Relaxed structures: Rb2CaCl2I2

Hydrostatic pressure was applied to Rb2CaCl2I2. The atoms and the lattice relaxed at each pressure.

Rb2CaCl2I2 (I4/mmm), relaxed in LAK (VASP):
{"group": "I4/mmm", "cell": {"a": 5.378, "c": 18.468}, "sites": [["Ca", "2a", 0, 0, 0], ["Cl", "4c", 0, 0.5, 0], ["I", "4e", 0, 0, 0.1699], ["Rb", "4e", 0, 0, 0.3686]]}

Rb2CaCl2I2 (I4/mmm), relaxed in LDA (CP2K):
{"group": "I4/mmm", "cell": {"a": 5.237, "c": 17.85}, "sites": [["Ca", "2a", 0, 0, 0], ["Cl", "4c", 0, 0.5, 0], ["I", "4e", 0, 0, 0.1701], ["Rb", "4e", 0, 0, 0.3696]]}

Rb2CaCl2I2 (I4/mmm), at 1.5 GPa, relaxed in r2SCAN (our DFT code):
{"group": "I4/mmm", "cell": {"a": 5.27, "c": 17.978}, "sites": [["Ca", "2a", 0, 0, 0], ["Cl", "4c", 0, 0.5, 0], ["I", "4e", 0, 0, 0.1713], ["Rb", "4e", 0, 0, 0.3691]]}

Rb2CaCl2I2 (I4/mmm), at 1.5 GPa, relaxed in PBEsol (our DFT code):
{"group": "I4/mmm", "cell": {"a": 5.212, "c": 17.708}, "sites": [["Ca", "2a", 0, 0, 0], ["Cl", "4c", 0, 0.5, 0], ["I", "4e", 0, 0, 0.1718], ["Rb", "4e", 0, 0, 0.3691]]}

Rb2CaCl2I2 (I4/mmm), at 1.5 GPa, relaxed in LAK (VASP):
{"group": "I4/mmm", "cell": {"a": 5.282, "c": 17.973}, "sites": [["Ca", "2a", 0, 0, 0], ["Cl", "4c", 0, 0.5, 0], ["I", "4e", 0, 0, 0.1724], ["Rb", "4e", 0, 0, 0.37]]}

Rb2CaCl2I2 (I4/mmm), at 1.5 GPa, relaxed in LDA (CP2K):
{"group": "I4/mmm", "cell": {"a": 5.146, "c": 17.388}, "sites": [["Ca", "2a", 0, 0, 0], ["Cl", "4c", 0, 0.5, 0], ["I", "4e", 0, 0, 0.1726], ["Rb", "4e", 0, 0, 0.3707]]}

Rb2CaCl2I2 (I4/mmm), at 3 GPa, relaxed in r2SCAN (our DFT code):
{"group": "I4/mmm", "cell": {"a": 5.187, "c": 17.571}, "sites": [["Ca", "2a", 0, 0, 0], ["Cl", "4c", 0, 0.5, 0], ["I", "4e", 0, 0, 0.1733], ["Rb", "4e", 0, 0, 0.3704]]}

Rb2CaCl2I2 (I4/mmm), at 3 GPa, relaxed in PBEsol (our DFT code):
{"group": "I4/mmm", "cell": {"a": 5.13, "c": 17.303}, "sites": [["Ca", "2a", 0, 0, 0], ["Cl", "4c", 0, 0.5, 0], ["I", "4e", 0, 0, 0.1739], ["Rb", "4e", 0, 0, 0.3705]]}

Rb2CaCl2I2 (I4/mmm), at 3 GPa, relaxed in LAK (VASP):
{"group": "I4/mmm", "cell": {"a": 5.207, "c": 17.6}, "sites": [["Ca", "2a", 0, 0, 0], ["Cl", "4c", 0, 0.5, 0], ["I", "4e", 0, 0, 0.1742], ["Rb", "4e", 0, 0, 0.3714]]}

Rb2CaCl2I2 (I4/mmm), at 3 GPa, relaxed in LDA (CP2K):
{"group": "I4/mmm", "cell": {"a": 5.075, "c": 17.063}, "sites": [["Ca", "2a", 0, 0, 0], ["Cl", "4c", 0, 0.5, 0], ["I", "4e", 0, 0, 0.1744], ["Rb", "4e", 0, 0, 0.3716]]}

Rb2CaCl2I2 (I4/mmm), at 4.5 GPa, relaxed in r2SCAN (our DFT code):
{"group": "I4/mmm", "cell": {"a": 5.12, "c": 17.264}, "sites": [["Ca", "2a", 0, 0, 0], ["Cl", "4c", 0, 0.5, 0], ["I", "4e", 0, 0, 0.1747], ["Rb", "4e", 0, 0, 0.3714]]}

Rb2CaCl2I2 (I4/mmm), at 4.5 GPa, relaxed in PBEsol (our DFT code):
{"group": "I4/mmm", "cell": {"a": 5.063, "c": 16.998}, "sites": [["Ca", "2a", 0, 0, 0], ["Cl", "4c", 0, 0.5, 0], ["I", "4e", 0, 0, 0.1754], ["Rb", "4e", 0, 0, 0.3717]]}

Rb2CaCl2I2 (I4/mmm), at 4.5 GPa, relaxed in LAK (VASP):
{"group": "I4/mmm", "cell": {"a": 5.144, "c": 17.326}, "sites": [["Ca", "2a", 0, 0, 0], ["Cl", "4c", 0, 0.5, 0], ["I", "4e", 0, 0, 0.1754], ["Rb", "4e", 0, 0, 0.3723]]}

Rb2CaCl2I2 (I4/mmm), at 4.5 GPa, relaxed in LDA (CP2K):
{"group": "I4/mmm", "cell": {"a": 5.015, "c": 16.807}, "sites": [["Ca", "2a", 0, 0, 0], ["Cl", "4c", 0, 0.5, 0], ["I", "4e", 0, 0, 0.1756], ["Rb", "4e", 0, 0, 0.3724]]}

Rb2CaCl2I2 (I4/mmm), at 6 GPa, relaxed in r2SCAN (our DFT code):
{"group": "I4/mmm", "cell": {"a": 5.063, "c": 17.015}, "sites": [["Ca", "2a", 0, 0, 0], ["Cl", "4c", 0, 0.5, 0], ["I", "4e", 0, 0, 0.1758], ["Rb", "4e", 0, 0, 0.3722]]}

Rb2CaCl2I2 (I4/mmm), at 6 GPa, relaxed in PBEsol (our DFT code):
{"group": "I4/mmm", "cell": {"a": 5.006, "c": 16.754}, "sites": [["Ca", "2a", 0, 0, 0], ["Cl", "4c", 0, 0.5, 0], ["I", "4e", 0, 0, 0.1765], ["Rb", "4e", 0, 0, 0.3726]]}

Rb2CaCl2I2 (I4/mmm), at 6 GPa, relaxed in r2SCAN+D4 (our DFT code):
{"group": "I4/mmm", "cell": {"a": 5.05, "c": 16.964}, "sites": [["Ca", "2a", 0, 0, 0], ["Cl", "4c", 0, 0.5, 0], ["I", "4e", 0, 0, 0.176], ["Rb", "4e", 0, 0, 0.3723]]}

Rb2CaCl2I2 (I4/mmm), at 6 GPa, relaxed in LAK (VASP):
{"group": "I4/mmm", "cell": {"a": 5.09, "c": 17.098}, "sites": [["Ca", "2a", 0, 0, 0], ["Cl", "4c", 0, 0.5, 0], ["I", "4e", 0, 0, 0.1764], ["Rb", "4e", 0, 0, 0.3729]]}

Rb2CaCl2I2 (I4/mmm), at 6 GPa, relaxed in LDA (CP2K):
{"group": "I4/mmm", "cell": {"a": 4.964, "c": 16.596}, "sites": [["Ca", "2a", 0, 0, 0], ["Cl", "4c", 0, 0.5, 0], ["I", "4e", 0, 0, 0.1765], ["Rb", "4e", 0, 0, 0.373]]}
